Computed properties of Sr6Te3S2Se (C2)

This crystal was derived from Sr6S5Se (C2/m) by replacing 60% of the S by Te in an ordered pattern.

Method
The geometry is from HSE06 (VASP, 450 eV cutoff) under symmetry constraints. Values from r2SCAN (VASP) and the machine-learned potential MACE-MPA-0 follow a separate relaxation.

Computing times, on virtual CPUs of a shared Intel Xeon server
Method | k-points | One run
HSE06 (VASP) | 2×2×2 | 5.6 min on 6 CPUs
r2SCAN (VASP) | 4×4×4 | 4.9 min on 4 CPUs
rSCAN (VASP) | 4×4×4 | 12 min on 2 CPUs
HSE12s (VASP) | 2×2×2 | 3.6 min on 8 CPUs
MACE-MPA-0 | n/a | under 1 s on 1 CPU
One run is the wall time to compute the 12-atom cell from scratch, at fixed geometry with those k-points, plus any analysis of its bands, orbitals and charges, which differs between methods. Semilocal runs correct the energies, forces and stresses of HSE06 (VASP) for a coarse k-mesh, and a single run's time leaves them out.

Spin-orbit coupling is left out of the properties listed below, though the crystal holds Te. The formation energy's elemental references include the S8 molecule. The HSE06 k-mesh is coarse, which can put its gap about 0.05 eV off.

Structure
data_Sr6Te3S2Se
_symmetry_space_group_name_H-M 'C2'
_symmetry_Int_Tables_number 5
_cell_length_a 7.879
_cell_length_b 13.626
_cell_length_c 7.811
_cell_angle_alpha 90
_cell_angle_beta 109.02
_cell_angle_gamma 90
loop_
_atom_site_label
_atom_site_fract_x
_atom_site_fract_y
_atom_site_fract_z
Te1 0 0.4959 0.5
Te2 0 0.3333 0
S1 0 0.6674 0
Te3 0 0.1695 0.5
S2 0 0.8326 0.5
Se1 0 0.0013 0
Sr1 0.2415 0.0005 0.7557
Sr2 0.2196 0.8307 0.2477
Sr3 0.267 0.1687 0.2435

Properties
Band gap (eV): HSE06 gives 2.61, r2SCAN gives 2.23
Formation energy (eV/atom): HSE06 gives −2.076, r2SCAN gives −2.193, MACE-MPA-0 gives −1.909
Volume per atom (Å³): HSE06 gives 33.03, r2SCAN gives 33.21, MACE-MPA-0 gives 33.45
Bulk modulus (GPa): MACE-MPA-0 gives 36

In HSE06 the gap is indirect; the valence edge is mainly Te p; the conduction edge is mainly Sr d.

Stability
At 0 K, MACE-MPA-0 finds no imaginary vibration at the zone centre. Its HSE06 energy of mixing from Sr6S5Se and Sr6Te5Se in the C2/m structure is +37 meV/atom.